Relaxed structures: ScYO3

Hydrostatic pressure was applied to ScYO3. The atoms and the lattice relaxed at each pressure.

ScYO3 (P63/mmc), at 3 GPa, relaxed in PBE (VASP):
{"group": "P6_3/mmc", "cell": {"a": 3.582, "c": 12.599}, "sites": [["O", "2b", 0, 0, 0.25], ["O", "4f", "1/3", "2/3", 0.0716], ["Sc", "2a", 0, 0, 0], ["Y", "2c", "1/3", "2/3", 0.25]]}

ScYO3 (P63/mmc), at 6 GPa, relaxed in PBE (VASP):
{"group": "P6_3/mmc", "cell": {"a": 3.565, "c": 12.469}, "sites": [["O", "2b", 0, 0, 0.25], ["O", "4f", "1/3", "2/3", 0.0712], ["Sc", "2a", 0, 0, 0], ["Y", "2c", "1/3", "2/3", 0.25]]}

ScYO3 (P63/mmc), at 9 GPa, relaxed in PBE (VASP):
{"group": "P6_3/mmc", "cell": {"a": 3.55, "c": 12.349}, "sites": [["O", "2b", 0, 0, 0.25], ["O", "4f", "1/3", "2/3", 0.0708], ["Sc", "2a", 0, 0, 0], ["Y", "2c", "1/3", "2/3", 0.25]]}
